Relaxed structures: Ti5Ru8Al3

One point defect at a time was put into Ti5Ru8Al3: Ti vacancy (next to 1 Al, 8 Ru and 5 Ti); Ru-on-Ti antisite (next to 1 Al, 8 Ru and 5 Ti). The perfect cell has 32 atoms. Its lattice was held, and the atoms relaxed.

Ti5Ru8Al3 (P2/m), relaxed in r2SCAN+rVV10:
{"group": "P2/m", "cell": {"a": 6.77, "b": 3.041, "c": 10.881, "beta": 97.12}, "sites": [["Al", "1g", 0.5, 0, 0.5], ["Al", "2m", 0.1219, 0, 0.6247], ["Ru", "2n", 0.062, 0.5, 0.8127], ["Ru", "2n", 0.1873, 0.5, 0.4409], ["Ru", "2n", 0.3129, 0.5, 0.0632], ["Ru", "2n", 0.4356, 0.5, 0.6867], ["Ti", "1a", 0, 0, 0], ["Ti", "2m", 0.2497, 0, 0.2597], ["Ti", "2m", 0.3745, 0, 0.8703]]}

A neutral Ti vacancy (next to 1 Al, 8 Ru and 5 Ti) in Ti5Ru8Al3 (P2/m), 32-atom cell, relaxed in r2SCAN:
31
Lattice="0 -6.0963 0 6.786 0 0.0019 -1.3542 3.0482 10.8222" pbc="T T T"
Ru 2.047 -4.571 0.692
Ru 2.047 -1.525 0.692
Ti 4.058 -3.048 1.337
Ti 4.066 0 1.391
Ru 6.106 -4.568 2.029
Ru 6.106 -1.528 2.029
Ti 1.349 0 2.749
Ti 1.354 -3.048 2.799
Ru 3.407 -4.567 3.405
Ru 3.407 -1.529 3.405
Al 5.446 -3.048 4.059
Al 5.454 0 4.061
Ru 0.67 -4.572 4.763
Ru 0.67 -1.524 4.763
Al 2.703 0 5.418
Al 2.681 -3.048 5.469
Ru 4.75 -1.526 6.054
Ru 4.75 1.526 6.054
Al -0.012 -3.048 6.757
Al -0.025 0 6.758
Ru 2.011 -1.501 7.469
Ru 2.011 1.501 7.469
Ti 4.126 -3.048 8.044
Ti 4.041 0 8.056
Ru -0.649 -1.502 8.791
Ru -0.649 1.502 8.791
Ti 1.365 -3.048 9.42
Ru 3.392 -1.519 10.143
Ru 3.392 1.519 10.143
Ti 5.407 -3.048 10.786
Ti -1.292 0 10.79

A neutral Ti vacancy (next to 1 Al, 8 Ru and 5 Ti) in Ti5Ru8Al3 (P2/m), 32-atom cell, relaxed in PBEsol:
31
Lattice="0 -6.0696 0 6.75 0 0.0009 -1.3487 3.0348 10.7655" pbc="T T T"
Ru 2.038 -4.549 0.681
Ru 2.038 -1.521 0.681
Ti 4.035 -3.035 1.324
Ti 4.044 0 1.377
Ru 6.077 -4.548 2.01
Ru 6.077 -1.522 2.01
Ti 1.343 0 2.732
Ti 1.346 -3.035 2.779
Ru 3.388 -4.547 3.38
Ru 3.388 -1.522 3.38
Al 5.417 -3.035 4.032
Al 5.423 0 4.034
Ru 0.667 -4.554 4.738
Ru 0.667 -1.516 4.738
Al 2.67 -3.035 5.439
Al 2.69 0 5.392
Ru 4.725 -1.519 6.024
Ru 4.725 1.519 6.024
Al -0.012 -3.035 6.731
Al -0.024 0 6.733
Ru 1.999 -1.492 7.439
Ru 1.999 1.492 7.439
Ti 4.097 -3.035 8.006
Ti 4.02 0 8.018
Ru -0.648 -1.494 8.753
Ru -0.648 1.494 8.753
Ti 1.355 -3.035 9.377
Ru 3.366 -1.509 10.086
Ru 3.366 1.509 10.086
Ti 5.38 -3.035 10.728
Ti -1.289 0 10.733

A neutral Ti vacancy (next to 1 Al, 8 Ru and 5 Ti) in Ti5Ru8Al3 (P2/m), 32-atom cell, relaxed in r2SCAN+rVV10:
31
Lattice="0 -6.0815 0 6.7699 0 0.0016 -1.3514 3.0407 10.7965" pbc="T T T"
Ru 2.043 -4.559 0.688
Ru 2.043 -1.523 0.688
Ti 4.048 -3.041 1.333
Ti 4.057 0 1.386
Ru 6.092 -4.557 2.023
Ru 6.092 -1.524 2.023
Ti 1.347 0 2.742
Ti 1.351 -3.041 2.79
Ru 3.399 -4.556 3.396
Ru 3.399 -1.526 3.396
Al 5.433 -3.041 4.049
Al 5.441 0 4.051
Ru 0.668 -4.561 4.751
Ru 0.668 -1.52 4.751
Al 2.697 0 5.406
Al 2.674 -3.041 5.457
Ru 4.738 -1.522 6.04
Ru 4.738 1.522 6.04
Al -0.011 -3.041 6.742
Al -0.025 0 6.741
Ru 2.005 -1.495 7.454
Ru 2.005 1.495 7.454
Ti 4.114 -3.041 8.027
Ti 4.032 0 8.039
Ru -0.646 -1.497 8.771
Ru -0.646 1.497 8.771
Ti 1.361 -3.041 9.4
Ru 3.382 -1.514 10.117
Ru 3.382 1.514 10.117
Ti 5.395 -3.041 10.761
Ti -1.29 0 10.764

A neutral Ru-on-Ti antisite (next to 1 Al, 8 Ru and 5 Ti) in Ti5Ru8Al3 (P2/m), 32-atom cell, relaxed in r2SCAN:
32
Lattice="0 -6.0963 0 6.786 0 0.0019 -1.3542 3.0482 10.8222" pbc="T T T"
Ti 0.023 0 0.011
Ru 2.045 -4.593 0.697
Ru 2.045 -1.503 0.697
Ti 4.075 -3.048 1.368
Ti 4.084 0 1.416
Ru 6.122 -4.57 2.021
Ru 6.122 -1.526 2.021
Ti 1.344 -3.048 2.813
Ti 1.341 0 2.835
Ru 3.406 -4.571 3.381
Ru 3.406 -1.525 3.381
Al 5.445 -3.048 4.06
Al 5.445 0 4.07
Ru 0.675 -4.572 4.77
Ru 0.675 -1.525 4.77
Al 2.713 -3.048 5.392
Al 2.712 0 5.41
Ru 4.733 -1.524 6.06
Ru 4.733 1.524 6.06
Al -0.036 -3.048 6.75
Al -0.037 0 6.759
Ru 2.008 -1.528 7.436
Ru 2.008 1.528 7.436
Ti 4.07 -3.048 8
Ti 4.061 0 8.025
Ru -0.676 -1.529 8.794
Ru -0.676 1.529 8.794
Ti 1.366 -3.048 9.42
Ru 1.37 0 9.464
Ru 3.418 -1.542 10.132
Ru 3.418 1.542 10.132
Ti -1.316 0 10.809

A neutral Ru-on-Ti antisite (next to 1 Al, 8 Ru and 5 Ti) in Ti5Ru8Al3 (P2/m), 32-atom cell, relaxed in PBEsol:
32
Lattice="0 -6.0696 0 6.75 0 0.0009 -1.3487 3.0348 10.7655" pbc="T T T"
Ti 0.025 0 0.01
Ru 2.033 -4.576 0.695
Ru 2.033 -1.493 0.695
Ti 4.052 -3.035 1.35
Ti 4.064 0 1.405
Ru 6.091 -4.55 2.003
Ru 6.091 -1.52 2.003
Ti 1.338 -3.035 2.794
Ti 1.333 0 2.818
Ru 3.387 -4.551 3.356
Ru 3.387 -1.519 3.356
Al 5.415 -3.035 4.034
Al 5.414 0 4.044
Ru 0.671 -4.552 4.743
Ru 0.671 -1.518 4.743
Al 2.698 -3.035 5.362
Al 2.697 0 5.382
Ru 4.707 -1.517 6.029
Ru 4.707 1.517 6.029
Al -0.038 -3.035 6.718
Al -0.038 0 6.729
Ru 1.995 -1.522 7.401
Ru 1.995 1.522 7.401
Ti 4.045 -3.035 7.959
Ti 4.034 0 7.99
Ru -0.676 -1.523 8.752
Ru -0.676 1.523 8.752
Ti 1.358 -3.035 9.377
Ru 1.363 0 9.425
Ru 3.401 -1.538 10.078
Ru 3.401 1.538 10.078
Ti -1.307 0 10.751

A neutral Ru-on-Ti antisite (next to 1 Al, 8 Ru and 5 Ti) in Ti5Ru8Al3 (P2/m), 32-atom cell, relaxed in r2SCAN+rVV10:
32
Lattice="0 -6.0815 0 6.7699 0 0.0016 -1.3514 3.0407 10.7965" pbc="T T T"
Ti 0.024 0 0.01
Ru 2.04 -4.582 0.695
Ru 2.04 -1.499 0.695
Ti 4.065 -3.041 1.363
Ti 4.074 0 1.411
Ru 6.107 -4.559 2.015
Ru 6.107 -1.522 2.015
Ti 1.341 -3.041 2.804
Ti 1.337 0 2.827
Ru 3.398 -4.56 3.372
Ru 3.398 -1.522 3.372
Al 5.432 -3.041 4.05
Al 5.432 0 4.06
Ru 0.674 -4.56 4.758
Ru 0.674 -1.521 4.758
Al 2.707 -3.041 5.379
Al 2.705 0 5.398
Ru 4.722 -1.521 6.046
Ru 4.722 1.521 6.046
Al -0.036 -3.041 6.734
Al -0.037 0 6.743
Ru 2.003 -1.524 7.419
Ru 2.003 1.524 7.419
Ti 4.06 -3.041 7.982
Ti 4.051 0 8.008
Ru -0.675 -1.525 8.773
Ru -0.675 1.525 8.773
Ti 1.363 -3.041 9.398
Ru 1.366 0 9.443
Ru 3.41 -1.538 10.108
Ru 3.41 1.538 10.108
Ti -1.313 0 10.783
